CaLaCeZn (I4/mmm)

This crystal was derived from CaLa2Zn (P4/mmm) by replacing 50% of the La by Pr in an ordered pattern, then replacing Pr by Ce.

How was it computed?
The geometry is from PBEsol (420 eV cutoff) under symmetry constraints. Values from the hybrid HSE06 and the machine-learned potential PET-OMat-S follow a separate relaxation.

Computing times, on virtual CPUs of a shared AMD EPYC server
Method | k-points | One run
PBEsol | 7×7×7 | 1.8 min on 1 CPU
r2SCAN | 7×7×7 | 78 s on 4 CPUs
HSE06 | 6×6×6 | 6.2 min on 16 CPUs
PET-OMat-S | n/a | under 1 s on 1 CPU
One run is the wall time to compute the 8-atom cell from scratch, at fixed geometry with those k-points, plus any analysis of its bands, orbitals and charges, which differs between methods.

PBEsol: Without U the 4f levels lie too near the Fermi level. HSE06: An open 4f shell can settle in one of several states, which need not be the lowest. HSE06 tends to make a metal's bands too wide and its moments too large, so a GGA is often nearer to measurement. Bulk CaLaCeZn was computed with parallel spins. At its relaxed geometry under PBEsol, the lower of two antiparallel starts ends within 15 meV per magnetic atom, so the true order is left open.

Where are the atoms?
data_CaLaCeZn
_symmetry_space_group_name_H-M 'I4/mmm'
_symmetry_Int_Tables_number 139
_cell_length_a 5.376
_cell_length_b 5.376
_cell_length_c 16.706
_cell_angle_alpha 90
_cell_angle_beta 90
_cell_angle_gamma 90
loop_
_atom_site_label
_atom_site_fract_x
_atom_site_fract_y
_atom_site_fract_z
Ca1 0 0.5 0
Zn1 0 0.5 0.25
Ce1 0 0 0.1635
La1 0 0 0.3455

What is known of its stability?
At 0 K, PBEsol finds no imaginary vibration at the zone centre. In PBEsol it is unstable against its elements.

What does the calculation predict?
Formation energy (eV/atom): PBEsol gives 0.038, HSE06 gives −0.320, PET-OMat-S gives −0.035
Spin moment per atom (μB): PBEsol gives 0.30, HSE06 gives 0.27
Volume per atom (Å³): PBEsol gives 30.17, HSE06 gives 34.05, PET-OMat-S gives 32.42
Bulk modulus (GPa): PBEsol gives 26, PET-OMat-S gives 28

It has no band gap in PBEsol, and the states at the Fermi level are mainly Ce f. It has none in HSE06 either. r2SCAN in a DFT program disagrees on the spin moment per atom, giving 0.48 μB.